Relaxed structures: Pb2Cd2SSe3

In Pb2Cd2SSe3, every Cd atom was replaced by Zn or Hg. Each began in the structure of Pb2Cd2SSe3, and the atoms and the lattice relaxed within its symmetry.

Pb2Cd2SSe3 (R3m), unstable to distortion according to a learned potential, relaxed in PBEsol (our DFT code):
{"group": "R3m", "cell": {"a": 4.256, "c": 48.067}, "sites": [["Cd", "3a", 0, 0, 0.246], ["Cd", "3a", 0, 0, 0.5059], ["Pb", "3a", 0, 0, 0.7528], ["Pb", "3a", 0, 0, 0.9905], ["S", "3a", 0, 0, 0.927], ["Se", "3a", 0, 0, 0.1899], ["Se", "3a", 0, 0, 0.4497], ["Se", "3a", 0, 0, 0.6882]]}

Pb2Cd2SSe3 (R3m), unstable to distortion according to a learned potential, relaxed in r2SCAN (our DFT code):
{"group": "R3m", "cell": {"a": 4.292, "c": 48.723}, "sites": [["Cd", "3a", 0, 0, 0.2458], ["Cd", "3a", 0, 0, 0.5061], ["Pb", "3a", 0, 0, 0.7534], ["Pb", "3a", 0, 0, 0.9907], ["S", "3a", 0, 0, 0.9266], ["Se", "3a", 0, 0, 0.1897], ["Se", "3a", 0, 0, 0.4499], ["Se", "3a", 0, 0, 0.6879]]}

Pb2Cd2SSe3 (R3m), unstable to distortion according to a learned potential, relaxed in SG4 (VASP):
{"group": "R3m", "cell": {"a": 4.258, "c": 48.142}, "sites": [["Cd", "3a", 0, 0, 0.246], ["Cd", "3a", 0, 0, 0.5058], ["Pb", "3a", 0, 0, 0.7527], ["Pb", "3a", 0, 0, 0.9906], ["S", "3a", 0, 0, 0.9272], ["Se", "3a", 0, 0, 0.1899], ["Se", "3a", 0, 0, 0.4496], ["Se", "3a", 0, 0, 0.6882]]}

Pb2Zn2SSe3 (R3m), unstable to distortion according to a learned potential, relaxed in SG4 (VASP):
{"group": "R3m", "cell": {"a": 3.989, "c": 48.005}, "sites": [["Pb", "3a", 0, 0, 0.012], ["Pb", "3a", 0, 0, 0.2447], ["S", "3a", 0, 0, 0.0788], ["Se", "3a", 0, 0, 0.3113], ["Se", "3a", 0, 0, 0.5444], ["Se", "3a", 0, 0, 0.8103], ["Zn", "3a", 0, 0, 0.4915], ["Zn", "3a", 0, 0, 0.7572]]}

Pb2Hg2SSe3 (R3m), unstable to distortion according to a learned potential, relaxed in PBEsol (our DFT code):
{"group": "R3m", "cell": {"a": 4.283, "c": 48.209}, "sites": [["Hg", "3a", 0, 0, 0.2467], ["Hg", "3a", 0, 0, 0.506], ["Pb", "3a", 0, 0, 0.7527], ["Pb", "3a", 0, 0, 0.9907], ["S", "3a", 0, 0, 0.9269], ["Se", "3a", 0, 0, 0.1898], ["Se", "3a", 0, 0, 0.4491], ["Se", "3a", 0, 0, 0.6879]]}

Pb2Hg2SSe3 (R3m), unstable to distortion according to a learned potential, relaxed in r2SCAN (our DFT code):
{"group": "R3m", "cell": {"a": 4.311, "c": 49.104}, "sites": [["Hg", "3a", 0, 0, 0.2465], ["Hg", "3a", 0, 0, 0.5065], ["Pb", "3a", 0, 0, 0.7534], ["Pb", "3a", 0, 0, 0.991], ["S", "3a", 0, 0, 0.9263], ["Se", "3a", 0, 0, 0.1895], ["Se", "3a", 0, 0, 0.4493], ["Se", "3a", 0, 0, 0.6875]]}

Pb2Hg2SSe3 (R3m), unstable to distortion according to a learned potential, relaxed in SG4 (VASP):
{"group": "R3m", "cell": {"a": 4.286, "c": 48.324}, "sites": [["Hg", "3a", 0, 0, 0.4941], ["Hg", "3a", 0, 0, 0.7533], ["Pb", "3a", 0, 0, 0.0092], ["Pb", "3a", 0, 0, 0.2473], ["S", "3a", 0, 0, 0.0729], ["Se", "3a", 0, 0, 0.3121], ["Se", "3a", 0, 0, 0.551], ["Se", "3a", 0, 0, 0.8102]]}

Pb2Zn2SSe3 (R3m), held on the lattice of Pb2Cd2SSe3, relaxed in HSE06 (our DFT code):
{"group": "R3m", "cell": {"a": 4.308, "c": 48.728}, "sites": [["Pb", "3a", 0, 0, 0.7585], ["Pb", "3a", 0, 0, 0.99], ["S", "3a", 0, 0, 0.9194], ["Se", "3a", 0, 0, 0.1882], ["Se", "3a", 0, 0, 0.455], ["Se", "3a", 0, 0, 0.687], ["Zn", "3a", 0, 0, 0.242], ["Zn", "3a", 0, 0, 0.5099]]}

Pb2Zn2SSe3 (R3m), held on the lattice of Pb2Cd2SSe3, relaxed in PBEsol (our DFT code):
{"group": "R3m", "cell": {"a": 4.256, "c": 48.067}, "sites": [["Pb", "3a", 0, 0, 0.7577], ["Pb", "3a", 0, 0, 0.9894], ["S", "3a", 0, 0, 0.9199], ["Se", "3a", 0, 0, 0.1886], ["Se", "3a", 0, 0, 0.4553], ["Se", "3a", 0, 0, 0.6875], ["Zn", "3a", 0, 0, 0.2422], ["Zn", "3a", 0, 0, 0.5095]]}

Pb2Zn2SSe3 (R3m), held on the lattice of Pb2Cd2SSe3, relaxed in r2SCAN (our DFT code):
{"group": "R3m", "cell": {"a": 4.292, "c": 48.725}, "sites": [["Pb", "3a", 0, 0, 0.0104], ["Pb", "3a", 0, 0, 0.2413], ["S", "3a", 0, 0, 0.0811], ["Se", "3a", 0, 0, 0.313], ["Se", "3a", 0, 0, 0.5443], ["Se", "3a", 0, 0, 0.8117], ["Zn", "3a", 0, 0, 0.49], ["Zn", "3a", 0, 0, 0.7583]]}

Pb2Zn2SSe3 (R3m), held on the lattice of Pb2Cd2SSe3, relaxed in SG4 (VASP):
{"group": "R3m", "cell": {"a": 4.258, "c": 48.143}, "sites": [["Pb", "3a", 0, 0, 0.0106], ["Pb", "3a", 0, 0, 0.2421], ["S", "3a", 0, 0, 0.0804], ["Se", "3a", 0, 0, 0.3126], ["Se", "3a", 0, 0, 0.5446], ["Se", "3a", 0, 0, 0.8115], ["Zn", "3a", 0, 0, 0.4903], ["Zn", "3a", 0, 0, 0.7579]]}
